Relaxed structures: Mg11PbGe12O36

A second Pb atom was put on Mg sites at different distances from the first, in Pb-doped MgGeO3. All runs used one cell of 60 atoms, in which the atoms and the lattice relaxed.

Mg11PbGe12O36 (C2), relaxed in HSE06:
{"group": "C2", "cell": {"a": 15.593, "b": 9.153, "c": 10.091, "beta": 108.56}, "sites": [["Ge", "4c", 0.0571, 0.9973, 0.8517], ["Ge", "4c", 0.0571, 0.3251, 0.3612], ["Ge", "4c", 0.1126, 0.8223, 0.3139], ["Ge", "4c", 0.1137, 0.5181, 0.8101], ["Ge", "4c", 0.2205, 0.5103, 0.5202], ["Ge", "4c", 0.2218, 0.8214, 0.0241], ["Mg", "2a", 0, 0.6904, 0], ["Mg", "2b", 0, 0.0098, 0.5], ["Mg", "2b", 0, 0.6532, 0.5], ["Mg", "4c", 0.1653, 0.1827, 0.6657], ["Mg", "4c", 0.1676, 0.8233, 0.664], ["Mg", "4c", 0.1706, 0.5172, 0.1698], ["Mg", "4c", 0.1738, 0.1441, 0.1713], ["O", "4c", 0.0632, 0.3534, 0.7176], ["O", "4c", 0.0644, 0.9803, 0.2088], ["O", "4c", 0.0778, 0.8272, 0.4616], ["O", "4c", 0.0805, 0.1777, 0.4707], ["O", "4c", 0.0848, 0.6608, 0.696], ["O", "4c", 0.0849, 0.6754, 0.2037], ["O", "4c", 0.0882, 0.5362, 0.9641], ["O", "4c", 0.0896, 0.0026, 0.7022], ["O", "4c", 0.0951, 0.1345, 0.9703], ["O", "4c", 0.0995, 0.4849, 0.4644], ["O", "4c", 0.1002, 0.84, 0.9575], ["O", "4c", 0.1069, 0.3248, 0.2305], ["O", "4c", 0.2334, 0.8508, 0.3769], ["O", "4c", 0.234, 0.4814, 0.87], ["O", "4c", 0.2429, 0.0106, 0.626], ["O", "4c", 0.2446, 0.3262, 0.1254], ["O", "4c", 0.2464, 0.6562, 0.6307], ["O", "4c", 0.2479, 0.1789, 0.8611], ["Pb", "2a", 0, 0.3191, 0]]}

Mg11PbGe12O36 (C2), relaxed in PBEsol:
{"group": "C2", "cell": {"a": 15.516, "b": 9.129, "c": 10.117, "beta": 108.18}, "sites": [["Ge", "4c", 0.0561, 0.3245, 0.3611], ["Ge", "4c", 0.0564, 0.9983, 0.851], ["Ge", "4c", 0.1134, 0.8215, 0.3141], ["Ge", "4c", 0.1146, 0.5186, 0.8101], ["Ge", "4c", 0.22, 0.511, 0.5195], ["Ge", "4c", 0.2213, 0.8203, 0.0231], ["Mg", "2a", 0, 0.6924, 0], ["Mg", "2b", 0, 0.0087, 0.5], ["Mg", "2b", 0, 0.6505, 0.5], ["Mg", "4c", 0.165, 0.1873, 0.6661], ["Mg", "4c", 0.1679, 0.8243, 0.6641], ["Mg", "4c", 0.1707, 0.5156, 0.1698], ["Mg", "4c", 0.1721, 0.1408, 0.1719], ["O", "4c", 0.0659, 0.3506, 0.717], ["O", "4c", 0.0669, 0.9828, 0.2088], ["O", "4c", 0.0778, 0.8272, 0.4623], ["O", "4c", 0.0811, 0.176, 0.4705], ["O", "4c", 0.0843, 0.6625, 0.6961], ["O", "4c", 0.0844, 0.6739, 0.2032], ["O", "4c", 0.0883, 0.5357, 0.9647], ["O", "4c", 0.0895, 0.0031, 0.701], ["O", "4c", 0.0958, 0.1365, 0.9696], ["O", "4c", 0.0973, 0.487, 0.4643], ["O", "4c", 0.0983, 0.8386, 0.9569], ["O", "4c", 0.1066, 0.3256, 0.2294], ["O", "4c", 0.2358, 0.8485, 0.3771], ["O", "4c", 0.2361, 0.4824, 0.87], ["O", "4c", 0.2427, 0.0106, 0.627], ["O", "4c", 0.2442, 0.3261, 0.1268], ["O", "4c", 0.2473, 0.6574, 0.6307], ["O", "4c", 0.2475, 0.1772, 0.8617], ["Pb", "2a", 0, 0.3206, 0]]}

Mg11PbGe12O36 (C2), relaxed in r2SCAN:
{"group": "C2", "cell": {"a": 15.498, "b": 9.118, "c": 10.099, "beta": 108.28}, "sites": [["Ge", "4c", 0.0561, 0.3247, 0.3611], ["Ge", "4c", 0.0562, 0.9978, 0.8512], ["Ge", "4c", 0.1135, 0.8218, 0.3142], ["Ge", "4c", 0.1147, 0.5185, 0.8102], ["Ge", "4c", 0.2198, 0.5107, 0.5196], ["Ge", "4c", 0.2211, 0.8208, 0.0234], ["Mg", "2a", 0, 0.6916, 0], ["Mg", "2b", 0, 0.0088, 0.5], ["Mg", "2b", 0, 0.6514, 0.5], ["Mg", "4c", 0.165, 0.1857, 0.666], ["Mg", "4c", 0.1677, 0.8242, 0.6641], ["Mg", "4c", 0.1708, 0.516, 0.1698], ["Mg", "4c", 0.1726, 0.1419, 0.172], ["O", "4c", 0.0653, 0.3515, 0.7174], ["O", "4c", 0.0666, 0.982, 0.2091], ["O", "4c", 0.0781, 0.8273, 0.4618], ["O", "4c", 0.0808, 0.1766, 0.4704], ["O", "4c", 0.0846, 0.6617, 0.6962], ["O", "4c", 0.0847, 0.6746, 0.2036], ["O", "4c", 0.0888, 0.5366, 0.9642], ["O", "4c", 0.0892, 0.0028, 0.7017], ["O", "4c", 0.0955, 0.135, 0.9699], ["O", "4c", 0.0976, 0.4862, 0.4641], ["O", "4c", 0.0985, 0.8392, 0.957], ["O", "4c", 0.1067, 0.3253, 0.2305], ["O", "4c", 0.2354, 0.8491, 0.3773], ["O", "4c", 0.2357, 0.4821, 0.8701], ["O", "4c", 0.243, 0.0105, 0.6265], ["O", "4c", 0.2447, 0.3263, 0.126], ["O", "4c", 0.2468, 0.6567, 0.6305], ["O", "4c", 0.2478, 0.1782, 0.8616], ["Pb", "2a", 0, 0.3203, 0]]}

Mg5PbGe6O18 (P1), close pair, relaxed in HSE06:
60
Lattice="6.1504 4.6239 -5.3775 6.1849 -4.6409 -5.3527 -8.8214 0.0476 -4.9197" pbc="T T T"
O 1.942 0.876 -13.739
O 3.798 -0.686 -12.413
Ge 5.493 -0.719 -12.013
Mg 2.6 0.916 -11.762
Ge -0.3 -0.834 -11.427
O 1.406 -0.793 -11.083
O 1.304 2.362 -11.078
O 5.928 0.549 -10.817
O 8.855 -0.463 -10.445
O -1.312 -0.458 -10.015
O 3.38 -2.376 -9.911
O 3.337 0.867 -9.765
O -1.716 2.289 -9.667
O -1.672 -3.779 -9.575
Ge 5.02 0.909 -9.301
Mg 2.136 2.456 -9.298
Ge 0.039 -3.716 -9.219
Pb 7.051 -1.937 -9.19
Mg 2.089 -0.943 -9.157
Ge 9.077 0.851 -9.245
Mg -2.925 -2.253 -8.955
Mg -3.001 3.795 -9.002
Ge -0.973 0.919 -8.936
O 0.764 0.921 -8.743
O 0.706 -2.322 -8.458
O 5.769 2.231 -8.508
O 5.28 -0.445 -8.154
O -4.248 2.263 -8.241
O 0.314 4.221 -8.09
O -4.504 -0.579 -7.886
O 8.179 0.374 -7.759
O 3.178 -3.906 -7.563
O 2.955 2.642 -7.512
O -1.799 0.497 -7.408
O 2.789 -1.089 -7.22
O -2.229 -2.276 -7.086
O 7.921 -2.392 -7.049
Ge 4.428 -0.92 -6.664
Mg 6.511 -3.778 -6.612
Mg 6.44 2.289 -6.634
Ge 3.569 3.95 -6.596
Mg 1.443 -2.451 -6.532
Pb 1.526 0.995 -6.531
Ge -5.51 -0.856 -6.424
Mg -3.511 2.358 -6.402
Ge -1.553 -0.903 -6.315
O 5.236 3.855 -6.08
O -0.267 2.401 -6.028
O 5.201 -2.254 -5.915
O 0.107 -1.049 -5.808
O 4.621 0.524 -5.618
O -5.19 0.513 -5.318
O -2.483 -0.544 -4.806
O 2.206 -2.407 -4.615
O 2.195 0.668 -4.14
Ge 3.916 0.775 -3.993
Mg 0.901 -0.969 -3.86
Ge -2.143 0.891 -3.77
O -0.461 0.778 -3.269
O 1.605 -0.919 -1.881

Mg5PbGe6O18 (P1), close pair, relaxed in PBEsol:
60
Lattice="5.9883 4.6117 -5.2435 6.0048 -4.5935 -5.2087 -8.8258 0.0349 -5.079" pbc="T T T"
O 1.662 0.916 -13.628
O 3.524 -0.681 -12.314
Ge 5.231 -0.697 -11.94
Mg 2.337 0.923 -11.659
Ge -0.552 -0.821 -11.348
O 1.165 -0.778 -11.017
O 1.063 2.388 -10.996
O 5.712 0.635 -10.791
O 8.56 -0.455 -10.121
O -1.56 -0.541 -9.868
O 3.143 -2.339 -9.794
O 3.079 0.906 -9.68
O -1.874 2.259 -9.684
O -1.839 -3.747 -9.592
Ge -0.116 -3.672 -9.257
Ge 4.774 0.961 -9.238
Mg 1.85 2.569 -9.174
Mg 1.868 -0.886 -9.085
Mg -3.055 -2.125 -8.994
Pb 6.801 -1.879 -9.039
Ge 8.793 0.92 -8.968
Mg -3.131 3.789 -9.039
Ge -1.174 0.914 -8.86
O 0.572 0.892 -8.679
O 0.532 -2.319 -8.401
O 5.531 2.242 -8.378
O -4.357 2.258 -8.303
O 0.231 4.103 -8.225
O -4.543 -0.634 -8.079
O 5.056 -0.444 -8.132
O 2.93 -3.838 -7.361
O 7.858 0.497 -7.438
O 2.781 2.635 -7.398
O -2.023 0.583 -7.291
O -2.34 -2.252 -7.111
O 2.598 -1.089 -7.141
O 7.699 -2.347 -6.9
Ge -5.555 -0.852 -6.578
Ge 4.249 -0.911 -6.598
Mg 6.321 -3.767 -6.471
Mg 1.276 -2.524 -6.463
Pb 1.396 0.954 -6.46
Mg 6.278 2.145 -6.508
Ge 3.426 3.92 -6.455
Mg -3.585 2.207 -6.45
Ge -1.701 -0.895 -6.271
O -0.361 2.41 -5.999
O 5.1 3.812 -5.952
O 5.027 -2.23 -5.811
O -0.028 -1.03 -5.771
O -5.167 0.602 -5.56
O 4.549 0.597 -5.621
O -2.631 -0.575 -4.737
O 2.084 -2.362 -4.547
O 2.119 0.655 -4.11
Ge 3.846 0.798 -3.965
Mg 0.79 -0.931 -3.825
Ge -2.222 0.896 -3.742
O -0.526 0.74 -3.259
O 1.553 -0.91 -1.857

Mg5PbGe6O18 (P1), close pair, relaxed in r2SCAN:
60
Lattice="5.9986 4.611 -5.2493 6.017 -4.5929 -5.2122 -8.8154 0.0382 -5.0526" pbc="T T T"
O 1.683 0.917 -13.613
O 3.554 -0.673 -12.302
Ge 5.254 -0.69 -11.932
Mg 2.364 0.925 -11.65
Ge -0.528 -0.815 -11.332
O 1.181 -0.776 -11.001
O 1.092 2.392 -10.988
O 5.724 0.624 -10.775
O 8.589 -0.441 -10.138
O -1.526 -0.523 -9.862
O 3.166 -2.344 -9.785
O 3.113 0.905 -9.672
O -1.858 2.258 -9.658
O -1.814 -3.743 -9.571
Ge -0.098 -3.671 -9.238
Ge 4.8 0.954 -9.229
Mg 1.886 2.551 -9.176
Mg 1.89 -0.891 -9.076
Mg -3.041 -2.139 -8.971
Pb 6.819 -1.887 -9.036
Ge 8.811 0.913 -8.978
Mg -3.116 3.79 -9.019
Ge -1.153 0.916 -8.848
O 0.585 0.899 -8.667
O 0.551 -2.318 -8.397
O 5.553 2.235 -8.379
O -4.342 2.254 -8.283
O 0.232 4.122 -8.203
O 5.068 -0.435 -8.116
O -4.535 -0.624 -8.041
O 7.891 0.48 -7.458
O 2.955 -3.843 -7.369
O 2.792 2.651 -7.399
O -1.99 0.568 -7.29
O -2.328 -2.246 -7.09
O 2.623 -1.089 -7.138
O 7.703 -2.339 -6.893
Ge 4.265 -0.908 -6.595
Mg 6.334 -3.764 -6.468
Mg 1.296 -2.505 -6.458
Ge -5.54 -0.849 -6.549
Pb 1.411 0.965 -6.456
Mg 6.286 2.175 -6.508
Ge 3.434 3.928 -6.458
Mg -3.574 2.236 -6.433
Ge -1.685 -0.893 -6.263
O -0.35 2.416 -6.014
O 5.101 3.819 -5.956
O 5.039 -2.224 -5.814
O -0.022 -1.035 -5.762
O 4.542 0.582 -5.606
O -5.172 0.593 -5.528
O -2.611 -0.567 -4.737
O 2.094 -2.369 -4.538
O 2.132 0.647 -4.089
Ge 3.85 0.791 -3.957
Mg 0.802 -0.936 -3.819
Ge -2.216 0.892 -3.738
O -0.528 0.741 -3.255
O 1.565 -0.913 -1.851

Mg5PbGe6O18 (P1), middle pair, relaxed in HSE06:
60
Lattice="6.1241 4.6423 -5.351 6.0968 -4.5893 -5.3343 -8.7949 -0.0167 -4.9662" pbc="T T T"
O 1.9 0.857 -13.75
O 3.805 -0.724 -12.342
Ge 5.507 -0.717 -11.941
Mg 2.542 0.898 -11.763
Ge -0.395 -0.856 -11.52
O 1.304 -0.868 -11.146
O 1.248 2.355 -11.067
O 5.886 0.704 -10.934
O 8.662 -0.489 -10.348
O -1.347 -0.41 -10.047
O 3.272 -2.388 -9.931
O 3.28 0.82 -9.806
O -1.709 -3.765 -9.598
Ge 4.974 0.905 -9.407
O -1.517 2.411 -9.378
Ge 9.009 0.881 -9.251
Mg 2.121 2.437 -9.278
Ge -0.009 -3.756 -9.196
Mg 1.988 -0.954 -9.196
Mg 6.802 -2.148 -9.082
Mg -2.988 -2.253 -8.981
Mg -2.945 3.794 -8.979
Ge -0.921 0.891 -8.874
O 5.582 2.361 -8.757
O 0.809 0.822 -8.746
O 0.631 -2.349 -8.448
O -4.199 2.192 -8.313
O 5.33 -0.462 -8.243
O 0.376 4.123 -8.084
O -4.569 -0.596 -7.947
O 8.148 0.462 -7.758
O 3.047 -3.888 -7.52
O 2.962 2.62 -7.478
O 7.641 -2.198 -7.26
O 2.76 -1.114 -7.309
O -1.754 0.532 -7.323
O -2.295 -2.249 -7.106
Ge 4.383 -0.944 -6.749
Mg 6.416 -3.715 -6.61
Pb 6.356 1.932 -6.594
Mg 1.392 -2.461 -6.544
Ge -5.524 -0.885 -6.456
Pb 1.543 0.987 -6.487
Mg -3.464 2.262 -6.458
Ge 3.489 3.941 -6.524
Ge -1.575 -0.927 -6.286
O 5.155 3.962 -5.998
O 5.147 -2.219 -5.908
O 0.1 -1.017 -5.838
O 4.371 0.46 -5.625
O -0.006 2.586 -5.629
O -5.212 0.501 -5.376
O -2.522 -0.576 -4.786
O 2.195 -2.367 -4.634
O 2.058 0.874 -4.117
Ge 3.786 0.831 -3.977
Mg 0.85 -0.906 -3.898
Ge -2.177 0.863 -3.75
O -0.491 0.851 -3.276
O 1.574 -0.823 -1.922

Mg5PbGe6O18 (P1), middle pair, relaxed in PBEsol:
60
Lattice="6.0028 4.6161 -5.2559 5.9784 -4.5748 -5.2468 -8.7965 -0.0181 -5.0806" pbc="T T T"
O 1.718 0.863 -13.696
O 3.607 -0.748 -12.287
Ge 5.322 -0.746 -11.912
Mg 2.357 0.874 -11.699
Ge -0.552 -0.874 -11.472
O 1.157 -0.881 -11.102
O 1.079 2.344 -11.009
O 5.729 0.711 -10.922
O 8.399 -0.549 -10.107
O -1.543 -0.479 -9.97
O 3.127 -2.383 -9.868
O 3.104 0.813 -9.736
O -1.811 -3.749 -9.634
Ge 4.815 0.893 -9.363
O -1.628 2.402 -9.406
Ge -0.1 -3.732 -9.244
Mg 1.858 -0.936 -9.163
Mg 1.927 2.501 -9.195
Ge 8.821 0.887 -9.079
Mg -3.059 -2.156 -9.02
Mg 6.66 -2.059 -9.01
Mg -3.051 3.79 -9.002
Ge -1.074 0.88 -8.841
O 0.664 0.801 -8.71
O 5.417 2.337 -8.66
O 0.514 -2.343 -8.432
O -4.279 2.177 -8.366
O 5.232 -0.504 -8.223
O 0.327 4.042 -8.175
O -4.601 -0.651 -8.087
O 7.983 0.51 -7.544
O 2.871 -3.855 -7.385
O 2.839 2.595 -7.4
O 2.637 -1.137 -7.283
O -1.926 0.575 -7.261
O 7.5 -2.191 -7.169
O -2.372 -2.246 -7.126
Ge 4.266 -0.976 -6.713
Ge -5.552 -0.89 -6.56
Mg 6.288 -3.709 -6.53
Mg 1.278 -2.517 -6.516
Pb 1.452 0.932 -6.458
Pb 6.2 1.899 -6.487
Mg -3.523 2.135 -6.492
Ge 3.343 3.903 -6.404
Ge -1.679 -0.93 -6.258
O 5.021 3.953 -5.889
O 5.025 -2.233 -5.829
O 0.009 -1.017 -5.822
O -0.074 2.559 -5.653
O 4.256 0.476 -5.628
O -5.179 0.568 -5.552
O -2.622 -0.604 -4.733
O 2.112 -2.356 -4.603
O 1.97 0.872 -4.09
Mg 0.782 -0.884 -3.877
Ge 3.706 0.825 -3.949
Ge -2.222 0.868 -3.724
O -0.521 0.85 -3.272
O 1.538 -0.803 -1.905

Mg5PbGe6O18 (P1), middle pair, relaxed in r2SCAN:
60
Lattice="6.0159 4.616 -5.2615 5.9879 -4.5685 -5.2509 -8.7869 -0.0207 -5.0554" pbc="T T T"
O 1.737 0.861 -13.681
O 3.64 -0.738 -12.275
Ge 5.347 -0.733 -11.898
Mg 2.383 0.877 -11.691
Ge -0.53 -0.87 -11.458
O 1.172 -0.878 -11.091
O 1.105 2.346 -11.004
O 5.746 0.71 -10.908
O 8.435 -0.531 -10.129
O -1.504 -0.463 -9.964
O 3.14 -2.386 -9.861
O 3.137 0.815 -9.733
O -1.79 -3.745 -9.611
Ge 4.839 0.893 -9.357
O -1.611 2.398 -9.378
Ge -0.087 -3.732 -9.223
Mg 1.875 -0.937 -9.154
Mg 1.962 2.482 -9.197
Ge 8.837 0.885 -9.087
Mg -3.052 -2.174 -8.998
Mg 6.668 -2.076 -8.998
Mg -3.027 3.789 -8.983
Ge -1.049 0.88 -8.83
O 0.68 0.804 -8.703
O 5.444 2.333 -8.669
O 0.531 -2.344 -8.426
O -4.262 2.173 -8.35
O 5.235 -0.494 -8.213
O 0.331 4.052 -8.148
O -4.596 -0.637 -8.05
O 8.005 0.495 -7.566
O 2.892 -3.857 -7.396
O 2.86 2.606 -7.402
O 2.659 -1.136 -7.28
O -1.891 0.565 -7.258
O 7.508 -2.183 -7.161
O -2.36 -2.238 -7.109
Ge 4.278 -0.969 -6.71
Mg 6.298 -3.702 -6.528
Mg 1.293 -2.499 -6.511
Ge -5.542 -0.889 -6.535
Pb 1.465 0.945 -6.451
Pb 6.213 1.906 -6.492
Mg -3.506 2.161 -6.479
Ge 3.361 3.909 -6.411
Ge -1.664 -0.926 -6.252
O 5.03 3.957 -5.896
O 5.035 -2.223 -5.835
O 0.014 -1.018 -5.815
O 4.257 0.459 -5.612
O -0.063 2.572 -5.637
O -5.185 0.55 -5.515
O -2.601 -0.599 -4.734
O 2.123 -2.357 -4.595
O 1.987 0.873 -4.079
Mg 0.79 -0.885 -3.874
Ge 3.714 0.826 -3.946
Ge -2.219 0.862 -3.722
O -0.526 0.848 -3.266
O 1.547 -0.805 -1.903

Mg5PbGe6O18 (C2/c), far pair, relaxed in HSE06:
{"group": "C2/c", "cell": {"a": 15.84, "b": 9.416, "c": 10.152, "beta": 108.75}, "sites": [["Ge", "8f", 0.0627, 0.3246, 0.1093], ["Ge", "8f", 0.1115, 0.148, 0.5624], ["Ge", "8f", 0.2234, 0.1549, 0.2775], ["Mg", "4e", 0, 0.0182, 0.25], ["Mg", "8f", 0.1704, 0.1485, 0.9187], ["Mg", "8f", 0.1763, 0.4827, 0.4154], ["O", "8f", 0.0557, 0.3035, 0.4699], ["O", "8f", 0.0856, 0.0074, 0.4498], ["O", "8f", 0.0868, 0.1321, 0.716], ["O", "8f", 0.0915, 0.4609, 0.2267], ["O", "8f", 0.1036, 0.1726, 0.2161], ["O", "8f", 0.1102, 0.3325, 0.9777], ["O", "8f", 0.23, 0.1885, 0.6207], ["O", "8f", 0.2429, 0.3457, 0.8705], ["O", "8f", 0.25, 0.4859, 0.611], ["Pb", "4e", 0, 0.35, 0.75]]}

Mg5PbGe6O18 (C2/c), far pair, relaxed in PBEsol:
{"group": "C2/c", "cell": {"a": 15.609, "b": 9.359, "c": 10.195, "beta": 108.06}, "sites": [["Ge", "8f", 0.0593, 0.3267, 0.1087], ["Ge", "8f", 0.1143, 0.1471, 0.562], ["Ge", "8f", 0.2218, 0.1541, 0.2743], ["Mg", "4e", 0, 0.0214, 0.25], ["Mg", "8f", 0.1719, 0.4751, 0.4188], ["Mg", "8f", 0.172, 0.1507, 0.918], ["O", "8f", 0.0622, 0.3089, 0.4691], ["O", "8f", 0.0855, 0.0058, 0.4489], ["O", "8f", 0.0879, 0.1316, 0.7154], ["O", "8f", 0.0909, 0.4636, 0.2261], ["O", "8f", 0.0993, 0.1705, 0.2134], ["O", "8f", 0.1086, 0.3344, 0.977], ["O", "8f", 0.2351, 0.1859, 0.622], ["O", "8f", 0.2419, 0.3449, 0.8728], ["O", "8f", 0.2489, 0.4866, 0.6128], ["Pb", "4e", 0, 0.3452, 0.75]]}

Mg5PbGe6O18 (C2/c), far pair, relaxed in r2SCAN:
{"group": "C2/c", "cell": {"a": 15.626, "b": 9.359, "c": 10.175, "beta": 108.21}, "sites": [["Ge", "8f", 0.0598, 0.326, 0.1089], ["Ge", "8f", 0.114, 0.1472, 0.5623], ["Ge", "8f", 0.2219, 0.1546, 0.2751], ["Mg", "4e", 0, 0.0206, 0.25], ["Mg", "8f", 0.1717, 0.1502, 0.9181], ["Mg", "8f", 0.1732, 0.4773, 0.4181], ["O", "8f", 0.0608, 0.3072, 0.4697], ["O", "8f", 0.0858, 0.0064, 0.4495], ["O", "8f", 0.0881, 0.131, 0.7153], ["O", "8f", 0.0909, 0.4618, 0.2266], ["O", "8f", 0.1002, 0.1713, 0.2139], ["O", "8f", 0.1089, 0.3339, 0.978], ["O", "8f", 0.2341, 0.1865, 0.622], ["O", "8f", 0.2423, 0.3451, 0.8718], ["O", "8f", 0.2494, 0.4859, 0.6125], ["Pb", "4e", 0, 0.3466, 0.75]]}

MgGeO3 (C2), relaxed in HSE06:
{"group": "C2", "cell": {"a": 15.418, "b": 8.955, "c": 10.011, "beta": 108.44}, "sites": [["Ge", "4c", 0.0537, 0.3225, 0.3536], ["Ge", "4c", 0.0537, 0.0108, 0.8537], ["Ge", "4c", 0.113, 0.511, 0.8129], ["Ge", "4c", 0.113, 0.8225, 0.3131], ["Ge", "4c", 0.2203, 0.8225, 0.0203], ["Ge", "4c", 0.2203, 0.5109, 0.5203], ["Mg", "2a", 0, 0.3233, 0], ["Mg", "2a", 0, 0.6851, 0], ["Mg", "2b", 0, 0.0101, 0.5], ["Mg", "2b", 0, 0.6482, 0.5], ["Mg", "4c", 0.1667, 0.51, 0.1667], ["Mg", "4c", 0.1667, 0.8233, 0.6667], ["Mg", "4c", 0.1667, 0.1852, 0.6667], ["Mg", "4c", 0.1667, 0.1481, 0.1666], ["O", "4c", 0.0686, 0.9857, 0.2088], ["O", "4c", 0.0686, 0.3477, 0.7089], ["O", "4c", 0.0782, 0.8263, 0.4622], ["O", "4c", 0.0783, 0.5071, 0.9621], ["O", "4c", 0.0828, 0.1591, 0.966], ["O", "4c", 0.0828, 0.1744, 0.466], ["O", "4c", 0.0838, 0.6591, 0.7007], ["O", "4c", 0.0839, 0.6744, 0.2006], ["O", "4c", 0.0884, 0.0071, 0.7045], ["O", "4c", 0.0885, 0.3261, 0.2045], ["O", "4c", 0.098, 0.8474, 0.9578], ["O", "4c", 0.098, 0.4855, 0.4582], ["O", "4c", 0.2353, 0.4857, 0.8754], ["O", "4c", 0.2353, 0.8476, 0.3757], ["O", "4c", 0.2448, 0.0071, 0.6288], ["O", "4c", 0.2449, 0.3262, 0.1287], ["O", "4c", 0.2495, 0.6742, 0.1327], ["O", "4c", 0.2496, 0.6592, 0.6327]]}

MgGeO3 (C2), relaxed in PBEsol:
{"group": "C2", "cell": {"a": 15.398, "b": 8.949, "c": 10.027, "beta": 108.19}, "sites": [["Ge", "4c", 0.0535, 0.0118, 0.8536], ["Ge", "4c", 0.0535, 0.3216, 0.3536], ["Ge", "4c", 0.1132, 0.5118, 0.8131], ["Ge", "4c", 0.1132, 0.8215, 0.3132], ["Ge", "4c", 0.2202, 0.5118, 0.5202], ["Ge", "4c", 0.2202, 0.8216, 0.0202], ["Mg", "2a", 0, 0.3242, 0], ["Mg", "2a", 0, 0.6873, 0], ["Mg", "2b", 0, 0.0092, 0.5], ["Mg", "2b", 0, 0.6461, 0.5], ["Mg", "4c", 0.1667, 0.1461, 0.1667], ["Mg", "4c", 0.1667, 0.8241, 0.6667], ["Mg", "4c", 0.1667, 0.5092, 0.1667], ["Mg", "4c", 0.1667, 0.1872, 0.6667], ["O", "4c", 0.0698, 0.3464, 0.7083], ["O", "4c", 0.0698, 0.9869, 0.2084], ["O", "4c", 0.078, 0.8261, 0.4629], ["O", "4c", 0.078, 0.5073, 0.963], ["O", "4c", 0.0833, 0.6725, 0.2007], ["O", "4c", 0.0833, 0.6609, 0.7006], ["O", "4c", 0.0834, 0.1724, 0.466], ["O", "4c", 0.0834, 0.1609, 0.966], ["O", "4c", 0.0886, 0.0072, 0.7037], ["O", "4c", 0.0887, 0.3261, 0.2037], ["O", "4c", 0.0969, 0.4869, 0.4583], ["O", "4c", 0.0969, 0.8464, 0.9583], ["O", "4c", 0.2365, 0.4869, 0.875], ["O", "4c", 0.2365, 0.8465, 0.375], ["O", "4c", 0.2447, 0.3261, 0.1296], ["O", "4c", 0.2447, 0.0072, 0.6296], ["O", "4c", 0.25, 0.1725, 0.8673], ["O", "4c", 0.25, 0.1608, 0.3673]]}
